Relaxed structures: Ti2FeIr2PdAl2

Biaxial strain was applied to Ti2FeIr2PdAl2 in the (001) plane. Positive strain is tensile. The atoms and the rest of the lattice relaxed, so that the only stress is the imposed one.

Ti2FeIr2PdAl2 (P-4m2), spin-polarized, relaxed in HSE12s (doubtful):
{"group": "P-4m2", "cell": {"a": 4.17, "c": 6.516}, "sites": [["Al", "2g", 0, 0.5, 0.7519], ["Fe", "1a", 0, 0, 0], ["Ir", "1b", 0.5, 0.5, 0], ["Ir", "1d", 0, 0, 0.5], ["Pd", "1c", 0.5, 0.5, 0.5], ["Ti", "2g", 0, 0.5, 0.2446]]}

Ti2FeIr2PdAl2 (P-4m2), -2% biaxial strain in the (001) plane, spin-polarized, relaxed in r2SCAN:
{"group": "P-4m2", "cell": {"a": 4.131, "c": 6.485}, "sites": [["Al", "2g", 0, 0.5, 0.7555], ["Fe", "1a", 0, 0, 0], ["Ir", "1b", 0.5, 0.5, 0], ["Ir", "1d", 0, 0, 0.5], ["Pd", "1c", 0.5, 0.5, 0.5], ["Ti", "2g", 0, 0.5, 0.2353]]}

Ti2FeIr2PdAl2 (P-4m2), -2% biaxial strain in the (001) plane, spin-polarized, relaxed in PBEsol:
{"group": "P-4m2", "cell": {"a": 4.072, "c": 6.576}, "sites": [["Al", "2g", 0, 0.5, 0.7558], ["Fe", "1a", 0, 0, 0], ["Ir", "1b", 0.5, 0.5, 0], ["Ir", "1d", 0, 0, 0.5], ["Pd", "1c", 0.5, 0.5, 0.5], ["Ti", "2g", 0, 0.5, 0.2334]]}

Ti2FeIr2PdAl2 (P-4m2), -2% biaxial strain in the (001) plane, spin-polarized, relaxed in HSE12s (doubtful):
{"group": "P-4m2", "cell": {"a": 4.088, "c": 6.702}, "sites": [["Al", "2g", 0, 0.5, 0.7518], ["Fe", "1a", 0, 0, 0], ["Ir", "1b", 0.5, 0.5, 0], ["Ir", "1d", 0, 0, 0.5], ["Pd", "1c", 0.5, 0.5, 0.5], ["Ti", "2g", 0, 0.5, 0.2435]]}

Ti2FeIr2PdAl2 (P-4m2), -1% biaxial strain in the (001) plane, spin-polarized, relaxed in r2SCAN:
{"group": "P-4m2", "cell": {"a": 4.173, "c": 6.384}, "sites": [["Al", "2g", 0, 0.5, 0.7553], ["Fe", "1a", 0, 0, 0], ["Ir", "1b", 0.5, 0.5, 0], ["Ir", "1d", 0, 0, 0.5], ["Pd", "1c", 0.5, 0.5, 0.5], ["Ti", "2g", 0, 0.5, 0.2355]]}

Ti2FeIr2PdAl2 (P-4m2), -1% biaxial strain in the (001) plane, spin-polarized, relaxed in PBEsol:
{"group": "P-4m2", "cell": {"a": 4.113, "c": 6.456}, "sites": [["Al", "2g", 0, 0.5, 0.7549], ["Fe", "1a", 0, 0, 0], ["Ir", "1b", 0.5, 0.5, 0], ["Ir", "1d", 0, 0, 0.5], ["Pd", "1c", 0.5, 0.5, 0.5], ["Ti", "2g", 0, 0.5, 0.235]]}

Ti2FeIr2PdAl2 (P-4m2), -1% biaxial strain in the (001) plane, spin-polarized, relaxed in HSE12s (doubtful):
{"group": "P-4m2", "cell": {"a": 4.129, "c": 6.602}, "sites": [["Al", "2g", 0, 0.5, 0.7518], ["Fe", "1a", 0, 0, 0], ["Ir", "1b", 0.5, 0.5, 0], ["Ir", "1d", 0, 0, 0.5], ["Pd", "1c", 0.5, 0.5, 0.5], ["Ti", "2g", 0, 0.5, 0.2439]]}

Ti2FeIr2PdAl2 (P-4m2), +1% biaxial strain in the (001) plane, spin-polarized, relaxed in r2SCAN:
{"group": "P-4m2", "cell": {"a": 4.257, "c": 6.192}, "sites": [["Al", "2g", 0, 0.5, 0.7546], ["Fe", "1a", 0, 0, 0], ["Ir", "1b", 0.5, 0.5, 0], ["Ir", "1d", 0, 0, 0.5], ["Pd", "1c", 0.5, 0.5, 0.5], ["Ti", "2g", 0, 0.5, 0.2362]]}

Ti2FeIr2PdAl2 (P-4m2), +1% biaxial strain in the (001) plane, spin-polarized, relaxed in PBEsol:
{"group": "P-4m2", "cell": {"a": 4.196, "c": 6.25}, "sites": [["Al", "2g", 0, 0.5, 0.7538], ["Fe", "1a", 0, 0, 0], ["Ir", "1b", 0.5, 0.5, 0], ["Ir", "1d", 0, 0, 0.5], ["Pd", "1c", 0.5, 0.5, 0.5], ["Ti", "2g", 0, 0.5, 0.2366]]}

Ti2FeIr2PdAl2 (P-4m2), +1% biaxial strain in the (001) plane, spin-polarized, relaxed in HSE12s (doubtful):
{"group": "P-4m2", "cell": {"a": 4.213, "c": 6.417}, "sites": [["Al", "2g", 0, 0.5, 0.7517], ["Fe", "1a", 0, 0, 0], ["Ir", "1b", 0.5, 0.5, 0], ["Ir", "1d", 0, 0, 0.5], ["Pd", "1c", 0.5, 0.5, 0.5], ["Ti", "2g", 0, 0.5, 0.2455]]}

Ti2FeIr2PdAl2 (P-4m2), +2% biaxial strain in the (001) plane, spin-polarized, relaxed in r2SCAN:
{"group": "P-4m2", "cell": {"a": 4.299, "c": 6.075}, "sites": [["Al", "2g", 0, 0.5, 0.7539], ["Fe", "1a", 0, 0, 0], ["Ir", "1b", 0.5, 0.5, 0], ["Ir", "1d", 0, 0, 0.5], ["Pd", "1c", 0.5, 0.5, 0.5], ["Ti", "2g", 0, 0.5, 0.2375]]}

Ti2FeIr2PdAl2 (P-4m2), +2% biaxial strain in the (001) plane, spin-polarized, relaxed in PBEsol:
{"group": "P-4m2", "cell": {"a": 4.238, "c": 6.128}, "sites": [["Al", "2g", 0, 0.5, 0.7531], ["Fe", "1a", 0, 0, 0], ["Ir", "1b", 0.5, 0.5, 0], ["Ir", "1d", 0, 0, 0.5], ["Pd", "1c", 0.5, 0.5, 0.5], ["Ti", "2g", 0, 0.5, 0.2374]]}

Ti2FeIr2PdAl2 (P-4m2), +2% biaxial strain in the (001) plane, spin-polarized, relaxed in HSE12s (doubtful):
{"group": "P-4m2", "cell": {"a": 4.255, "c": 6.302}, "sites": [["Al", "2g", 0, 0.5, 0.7511], ["Fe", "1a", 0, 0, 0], ["Ir", "1b", 0.5, 0.5, 0], ["Ir", "1d", 0, 0, 0.5], ["Pd", "1c", 0.5, 0.5, 0.5], ["Ti", "2g", 0, 0.5, 0.2461]]}

Ti2FeIr2PdAl2 (P-4m2), +2% biaxial strain in the (001) plane, other dimensions held, spin-polarized, relaxed in r2SCAN:
{"group": "P-4m2", "cell": {"a": 4.299, "c": 6.295}, "sites": [["Al", "2g", 0, 0.5, 0.7541], ["Fe", "1a", 0, 0, 0], ["Ir", "1b", 0.5, 0.5, 0], ["Ir", "1d", 0, 0, 0.5], ["Pd", "1c", 0.5, 0.5, 0.5], ["Ti", "2g", 0, 0.5, 0.2357]]}

Ti2FeIr2PdAl2 (P-4m2), +2% biaxial strain in the (001) plane, other dimensions held, spin-polarized, relaxed in PBEsol:
{"group": "P-4m2", "cell": {"a": 4.238, "c": 6.354}, "sites": [["Al", "2g", 0, 0.5, 0.7537], ["Fe", "1a", 0, 0, 0], ["Ir", "1b", 0.5, 0.5, 0], ["Ir", "1d", 0, 0, 0.5], ["Pd", "1c", 0.5, 0.5, 0.5], ["Ti", "2g", 0, 0.5, 0.2357]]}

Ti2FeIr2PdAl2 (P-4m2), +2% biaxial strain in the (001) plane, other dimensions held, spin-polarized, relaxed in HSE12s (doubtful):
{"group": "P-4m2", "cell": {"a": 4.255, "c": 6.512}, "sites": [["Al", "2g", 0, 0.5, 0.7512], ["Fe", "1a", 0, 0, 0], ["Ir", "1b", 0.5, 0.5, 0], ["Ir", "1d", 0, 0, 0.5], ["Pd", "1c", 0.5, 0.5, 0.5], ["Ti", "2g", 0, 0.5, 0.2457]]}
